Relaxed structures: MoAs

A uniaxial stress strained MoAs along [0001]. Positive strain is tensile. The atoms and the rest of the lattice relaxed, so that the only stress is the imposed one.

MoAs (P-6m2), relaxed in optB86b-vdW (VASP):
{"group": "P-6m2", "cell": {"a": 3.344, "c": 3.346}, "sites": [["As", "1b", 0, 0, 0.5], ["Mo", "1e", "2/3", "1/3", 0]]}

MoAs (P-6m2), relaxed in rSCAN (VASP):
{"group": "P-6m2", "cell": {"a": 3.347, "c": 3.324}, "sites": [["As", "1b", 0, 0, 0.5], ["Mo", "1e", "2/3", "1/3", 0]]}

MoAs (P-6m2), relaxed in rMS-RPBEl (VASP):
{"group": "P-6m2", "cell": {"a": 3.328, "c": 3.334}, "sites": [["As", "1b", 0, 0, 0.5], ["Mo", "1e", "2/3", "1/3", 0]]}

MoAs (P-6m2), -1% uniaxial strain along [0001], relaxed in r2SCAN (our DFT code):
{"group": "P-6m2", "cell": {"a": 3.362, "c": 3.29}, "sites": [["As", "1b", 0, 0, 0.5], ["Mo", "1e", "2/3", "1/3", 0]]}

MoAs (P-6m2), -1% uniaxial strain along [0001], relaxed in PBEsol (our DFT code):
{"group": "P-6m2", "cell": {"a": 3.33, "c": 3.284}, "sites": [["As", "1b", 0, 0, 0.5], ["Mo", "1e", "2/3", "1/3", 0]]}

MoAs (P-6m2), -1% uniaxial strain along [0001], relaxed in optB86b-vdW (VASP):
{"group": "P-6m2", "cell": {"a": 3.357, "c": 3.313}, "sites": [["As", "1b", 0, 0, 0.5], ["Mo", "1e", "2/3", "1/3", 0]]}

MoAs (P-6m2), -1% uniaxial strain along [0001], relaxed in rSCAN (VASP):
{"group": "P-6m2", "cell": {"a": 3.359, "c": 3.291}, "sites": [["As", "1b", 0, 0, 0.5], ["Mo", "1e", "2/3", "1/3", 0]]}

MoAs (P-6m2), -1% uniaxial strain along [0001], relaxed in rMS-RPBEl (VASP):
{"group": "P-6m2", "cell": {"a": 3.341, "c": 3.3}, "sites": [["As", "1b", 0, 0, 0.5], ["Mo", "1e", "2/3", "1/3", 0]]}

MoAs (P-6m2), -2% uniaxial strain along [0001], relaxed in r2SCAN (our DFT code):
{"group": "P-6m2", "cell": {"a": 3.374, "c": 3.257}, "sites": [["As", "1b", 0, 0, 0.5], ["Mo", "1e", "2/3", "1/3", 0]]}

MoAs (P-6m2), -2% uniaxial strain along [0001], relaxed in PBEsol (our DFT code):
{"group": "P-6m2", "cell": {"a": 3.343, "c": 3.251}, "sites": [["As", "1b", 0, 0, 0.5], ["Mo", "1e", "2/3", "1/3", 0]]}

MoAs (P-6m2), -2% uniaxial strain along [0001], relaxed in optB86b-vdW (VASP):
{"group": "P-6m2", "cell": {"a": 3.37, "c": 3.279}, "sites": [["As", "1b", 0, 0, 0.5], ["Mo", "1e", "2/3", "1/3", 0]]}

MoAs (P-6m2), -2% uniaxial strain along [0001], relaxed in rSCAN (VASP):
{"group": "P-6m2", "cell": {"a": 3.372, "c": 3.257}, "sites": [["As", "1b", 0, 0, 0.5], ["Mo", "1e", "2/3", "1/3", 0]]}

MoAs (P-6m2), -2% uniaxial strain along [0001], relaxed in rMS-RPBEl (VASP):
{"group": "P-6m2", "cell": {"a": 3.354, "c": 3.267}, "sites": [["As", "1b", 0, 0, 0.5], ["Mo", "1e", "2/3", "1/3", 0]]}

MoAs (P-6m2), -3% uniaxial strain along [0001], relaxed in r2SCAN (our DFT code):
{"group": "P-6m2", "cell": {"a": 3.387, "c": 3.223}, "sites": [["As", "1b", 0, 0, 0.5], ["Mo", "1e", "2/3", "1/3", 0]]}

MoAs (P-6m2), -3% uniaxial strain along [0001], relaxed in PBEsol (our DFT code):
{"group": "P-6m2", "cell": {"a": 3.356, "c": 3.218}, "sites": [["As", "1b", 0, 0, 0.5], ["Mo", "1e", "2/3", "1/3", 0]]}

MoAs (P-6m2), -3% uniaxial strain along [0001], relaxed in optB86b-vdW (VASP):
{"group": "P-6m2", "cell": {"a": 3.384, "c": 3.246}, "sites": [["As", "1b", 0, 0, 0.5], ["Mo", "1e", "2/3", "1/3", 0]]}

MoAs (P-6m2), -3% uniaxial strain along [0001], relaxed in rSCAN (VASP):
{"group": "P-6m2", "cell": {"a": 3.385, "c": 3.224}, "sites": [["As", "1b", 0, 0, 0.5], ["Mo", "1e", "2/3", "1/3", 0]]}

MoAs (P-6m2), -3% uniaxial strain along [0001], relaxed in rMS-RPBEl (VASP):
{"group": "P-6m2", "cell": {"a": 3.367, "c": 3.234}, "sites": [["As", "1b", 0, 0, 0.5], ["Mo", "1e", "2/3", "1/3", 0]]}

MoAs (P-6m2), -3% uniaxial strain along [0001], other dimensions held, relaxed in r2SCAN (our DFT code):
{"group": "P-6m2", "cell": {"a": 3.35, "c": 3.223}, "sites": [["As", "1b", 0, 0, 0.5], ["Mo", "1e", "2/3", "1/3", 0]]}

MoAs (P-6m2), -3% uniaxial strain along [0001], other dimensions held, relaxed in PBEsol (our DFT code):
{"group": "P-6m2", "cell": {"a": 3.317, "c": 3.218}, "sites": [["As", "1b", 0, 0, 0.5], ["Mo", "1e", "2/3", "1/3", 0]]}

MoAs (P-6m2), -3% uniaxial strain along [0001], other dimensions held, relaxed in optB86b-vdW (VASP):
{"group": "P-6m2", "cell": {"a": 3.344, "c": 3.246}, "sites": [["As", "1b", 0, 0, 0.5], ["Mo", "1e", "2/3", "1/3", 0]]}

MoAs (P-6m2), -3% uniaxial strain along [0001], other dimensions held, relaxed in rSCAN (VASP):
{"group": "P-6m2", "cell": {"a": 3.347, "c": 3.224}, "sites": [["As", "1b", 0, 0, 0.5], ["Mo", "1e", "2/3", "1/3", 0]]}

MoAs (P-6m2), -3% uniaxial strain along [0001], other dimensions held, relaxed in rMS-RPBEl (VASP):
{"group": "P-6m2", "cell": {"a": 3.328, "c": 3.234}, "sites": [["As", "1b", 0, 0, 0.5], ["Mo", "1e", "2/3", "1/3", 0]]}
